Relaxed structures: Au2Ag

Films of Au2Ag with (010) faces were cut to different thicknesses. Each has the bulk's composition, and bare surfaces. The in-plane lattice was held at the bulk's, and all atoms relaxed.

The (010) surface of Au2Ag (Immm), 4.1 Å film, relaxed in PBEsol (VASP):
6
Lattice="2.8716 0 0 0 8.6061 0 0 0 15.0442" pbc="T T F"
Ag 1.436 0 6.452
Au 1.436 2.906 6.569
Au 1.436 5.701 6.569
Au 0 1.397 8.475
Au 0 7.209 8.475
Ag 0 4.303 8.593

The (010) surface of Au2Ag (Immm), 6.1 Å film, relaxed in PBEsol (VASP):
9
Lattice="2.8716 0 0 0 8.6061 0 0 0 17.0883" pbc="T T F"
Ag 1.436 0 6.549
Au 1.436 2.885 6.526
Au 1.436 5.722 6.526
Au 0 1.439 8.544
Ag 0 4.303 8.544
Au 0 7.167 8.544
Ag 1.436 0 10.539
Au 1.436 2.885 10.562
Au 1.436 5.722 10.562

The (010) surface of Au2Ag (Immm), 8.2 Å film, relaxed in PBEsol (VASP):
12
Lattice="2.8716 0 0 0 8.6061 0 0 0 19.1325" pbc="T T F"
Ag 1.436 0 6.535
Au 1.436 2.892 6.535
Au 1.436 5.714 6.535
Au 0 1.437 8.528
Au 0 7.169 8.528
Ag 0 4.303 8.574
Ag 1.436 0 10.558
Au 1.436 2.866 10.604
Au 1.436 5.74 10.604
Au 0 1.411 12.598
Ag 0 4.303 12.598
Au 0 7.195 12.598

The (010) surface of Au2Ag (Immm), 10.2 Å film, relaxed in PBEsol (VASP):
15
Lattice="2.8716 0 0 0 8.6061 0 0 0 21.1767" pbc="T T F"
Ag 1.436 0 6.526
Au 1.436 2.89 6.539
Au 1.436 5.716 6.539
Au 0 1.426 8.528
Au 0 7.181 8.528
Ag 0 4.303 8.567
Ag 1.436 0 10.588
Au 1.436 2.859 10.588
Au 1.436 5.747 10.588
Au 0 1.426 12.648
Ag 0 4.303 12.61
Au 0 7.181 12.648
Au 1.436 2.89 14.638
Au 1.436 5.716 14.638
Ag 1.436 0 14.651
